Relaxed structures: Li3VO4

In Li3VO4, a fraction x of the V atoms was replaced by Sb. Every composition used one cell of 16 atoms with 2 of these sites, and the atoms and the lattice relaxed.

Li6VSbO8 (P2), relaxed in PBEsol (VASP):
{"group": "P2", "cell": {"a": 5.015, "b": 5.921, "c": 5.103, "beta": 109.26}, "sites": [["Li", "1a", 0, 0.0926, 0], ["Li", "1a", 0, 0.6427, 0], ["Li", "1b", 0, 0.869, 0.5], ["Li", "1c", 0.5, 0.3792, 0], ["Li", "1c", 0.5, 0.8848, 0], ["Li", "1d", 0.5, 0.1201, 0.5], ["O", "2e", 0.2201, 0.1502, 0.7349], ["O", "2e", 0.2368, 0.3894, 0.2834], ["O", "2e", 0.2509, 0.607, 0.728], ["O", "2e", 0.2651, 0.8707, 0.2525], ["Sb", "1d", 0.5, 0.6434, 0.5], ["V", "1b", 0, 0.3335, 0.5]]}

Li6VSbO8 (P2), relaxed in r2SCAN (VASP):
{"group": "P2", "cell": {"a": 5.007, "b": 5.912, "c": 5.091, "beta": 109.2}, "sites": [["Li", "1a", 0, 0.0906, 0], ["Li", "1a", 0, 0.643, 0], ["Li", "1b", 0, 0.8698, 0.5], ["Li", "1c", 0.5, 0.3782, 0], ["Li", "1c", 0.5, 0.8859, 0], ["Li", "1d", 0.5, 0.1188, 0.5], ["O", "2e", 0.2203, 0.1501, 0.7346], ["O", "2e", 0.2387, 0.3902, 0.2838], ["O", "2e", 0.2517, 0.6078, 0.7277], ["O", "2e", 0.2656, 0.8697, 0.2537], ["Sb", "1d", 0.5, 0.6435, 0.5], ["V", "1b", 0, 0.3345, 0.5]]}

Li3SbO4 (P2/c), relaxed in HSE06 (VASP):
{"group": "P2/c", "cell": {"a": 5.117, "b": 6.08, "c": 5.109, "beta": 108.44}, "sites": [["Li", "2e", 0, 0.0716, 0.75], ["Li", "2e", 0, 0.352, 0.25], ["Li", "2f", 0.5, 0.1107, 0.25], ["O", "4g", 0.2552, 0.1392, 0.5237], ["O", "4g", 0.2777, 0.3985, 0.0066], ["Sb", "2f", 0.5, 0.3561, 0.75]]}

Li3SbO4 (P2/c), relaxed in r2SCAN (VASP):
{"group": "P2/c", "cell": {"a": 5.099, "b": 6.081, "c": 5.104, "beta": 108.32}, "sites": [["Li", "2e", 0, 0.0669, 0.75], ["Li", "2e", 0, 0.3542, 0.25], ["Li", "2f", 0.5, 0.1099, 0.25], ["O", "4g", 0.2549, 0.1382, 0.5224], ["O", "4g", 0.2755, 0.3981, 0.0071], ["Sb", "2f", 0.5, 0.3555, 0.75]]}
